Au4AlGa (P4/nmm)

This crystal was modelled from Au2Al (I4/mmm) by making a 2 + 2 superlattice of Al and Ga (001) planes.

How was it computed?
Structure relaxed by PBEsol in a DFT program. Relaxed separately: the hybrid HSE06, the machine-learned potential PET-OMAD-S and r2SCAN.

Computing times, on virtual CPUs of a shared AMD EPYC server
Method | k-points | One run
PBEsol | 10×10×2 | 51 s on 1 CPU
r2SCAN | 10×10×2 | 58 s on 1 CPU
HSE06 | 10×10×2 | 86 s on 8 CPUs
PET-OMAD-S | n/a | under 1 s on 1 CPU
One run is the wall time to compute the 12-atom cell from scratch, at fixed geometry with those k-points, plus any analysis of its bands, orbitals and charges, which differs between methods.

A machine-learned potential finds that this structure, once disturbed, distorts and gains at least 21 meV per atom. PBEsol: This metal's shear constants change too much with the k-mesh or smearing to give. HSE06 tends to make a metal's bands too wide and its moments too large, so a GGA is often nearer to measurement. The density of states is a broadened average over interpolated bands, and can be 20% or more from the value at the Fermi level itself.

Where are the atoms?
{"space_group": "P4/nmm (No. 129, origin choice 1)", "abc_angstrom": [3.375, 3.375, 17.315], "angles": [90, 90, 90], "sites": [["Ga", "2c", 0, 0.5, 0.1259], ["Al", "2c", 0.5, 0, 0.376], ["Au", "2c", 0.5, 0, 0.046], ["Au", "2c", 0, 0.5, 0.4554], ["Au", "2c", 0, 0.5, 0.2982], ["Au", "2c", 0.5, 0, 0.2077]]}

What does the calculation predict?
Property | Method and value
Formation energy (eV/atom) | PBEsol gives −0.239, HSE06 gives −0.219, PET-OMAD-S gives −0.233, r2SCAN gives −0.188
Volume per atom (Å³) | PBEsol gives 16.43, HSE06 gives 16.74, PET-OMAD-S gives 16.36, r2SCAN gives 16.79
Bulk modulus (GPa) | PBEsol gives 139, PET-OMAD-S gives 128
Density of states within 0.4 eV of E_F (states/eV per atom) | PBEsol gives 0.26, HSE06 gives 0.22, r2SCAN gives 0.26

It has no band gap in PBEsol. It has none in HSE06 either.

What is known of its stability?
At 0 K, PBEsol finds no imaginary vibration at the zone centre, though r2SCAN finds a vibration that is very soft or unstable.